Relaxed structures: Au3Cu3Sn2

In Au3Cu3Sn2, every Cu atom was replaced by Ni or Ag. Each began in the structure of Au3Cu3Sn2, and the atoms and the lattice relaxed within its symmetry.

Au3Ag3Sn2 (P-6m2), held on the lattice of Au3Cu3Sn2, relaxed in PBEsol (GPAW):
{"group": "P-6m2", "cell": {"a": 6.005, "c": 4.26}, "sites": [["Ag", "3j", 0.3334, 0.1667, 0], ["Au", "3k", 0.503, 0.006, 0.5], ["Sn", "1b", 0, 0, 0.5], ["Sn", "1c", "1/3", "2/3", 0]]}
